Relaxed structures: Mg2TiGeO6

In Mg2TiGeO6, one Ge atom in 4 was replaced by Ga, In or Bi. All runs used one cell of 40 atoms, in which the atoms and the lattice relaxed.

Ga substituting for Ge in Mg2TiGeO6 (R3), 1 in 4, spin-polarized, relaxed in PBE (VASP):
{"group": "R3", "cell": {"a": 10.14, "c": 13.981}, "sites": [["Ga", "3a", 0, 0, 0.8549], ["Ge", "9b", 0.1671, 0.8326, 0.1841], ["Mg", "3a", 0, 0, 0.3568], ["Mg", "3a", 0, 0, 0.6449], ["Mg", "9b", 0.1664, 0.3349, 0.9755], ["Mg", "9b", 0.167, 0.3343, 0.6879], ["O", "9b", 0.0049, 0.1841, 0.5795], ["O", "9b", 0.0065, 0.6851, 0.5785], ["O", "9b", 0.0155, 0.1606, 0.2465], ["O", "9b", 0.0207, 0.3419, 0.0895], ["O", "9b", 0.0218, 0.8427, 0.0886], ["O", "9b", 0.1584, 0.149, 0.7517], ["O", "9b", 0.1594, 0.6805, 0.0898], ["O", "9b", 0.1742, 0.4843, 0.5815], ["Ti", "3a", 0, 0, 0.1465], ["Ti", "9b", 0.1681, 0.8297, 0.4792]]}

In substituting for Ge in Mg2TiGeO6 (R3), 1 in 4, spin-polarized, relaxed in PBE (VASP):
{"group": "R3", "cell": {"a": 10.216, "c": 14.042}, "sites": [["Ge", "9b", 0.0002, 0.5004, 0.851], ["In", "3a", 0, 0, 0.8588], ["Mg", "3a", 0, 0, 0.3559], ["Mg", "3a", 0, 0, 0.644], ["Mg", "9b", 0.0005, 0.5002, 0.3562], ["Mg", "9b", 0.1688, 0.3397, 0.9767], ["O", "9b", 0.0026, 0.1799, 0.5782], ["O", "9b", 0.0063, 0.6842, 0.577], ["O", "9b", 0.017, 0.1601, 0.2463], ["O", "9b", 0.0219, 0.3425, 0.0907], ["O", "9b", 0.0223, 0.8439, 0.0879], ["O", "9b", 0.1594, 0.4677, 0.5845], ["O", "9b", 0.1613, 0.6816, 0.0891], ["O", "9b", 0.1663, 0.151, 0.7487], ["Ti", "3a", 0, 0, 0.1464], ["Ti", "9b", 0.0017, 0.5019, 0.1453]]}

Bi substituting for Ge in Mg2TiGeO6 (R3), 1 in 4, spin-polarized, relaxed in PBE (VASP):
{"group": "R3", "cell": {"a": 10.283, "c": 14.017}, "sites": [["Bi", "3a", 0, 0, 0.8647], ["Ge", "9b", 0.0002, 0.5011, 0.8522], ["Mg", "3a", 0, 0, 0.3549], ["Mg", "3a", 0, 0, 0.6405], ["Mg", "9b", 0.0039, 0.5015, 0.3569], ["Mg", "9b", 0.1715, 0.3435, 0.9774], ["O", "9b", 0.0007, 0.177, 0.5775], ["O", "9b", 0.0075, 0.6852, 0.5768], ["O", "9b", 0.0185, 0.16, 0.2461], ["O", "9b", 0.0208, 0.8434, 0.0871], ["O", "9b", 0.0236, 0.3423, 0.0906], ["O", "9b", 0.1506, 0.4604, 0.5847], ["O", "9b", 0.1618, 0.6817, 0.0876], ["O", "9b", 0.1692, 0.1491, 0.7494], ["Ti", "3a", 0, 0, 0.1454], ["Ti", "9b", 0.0093, 0.5034, 0.1451]]}
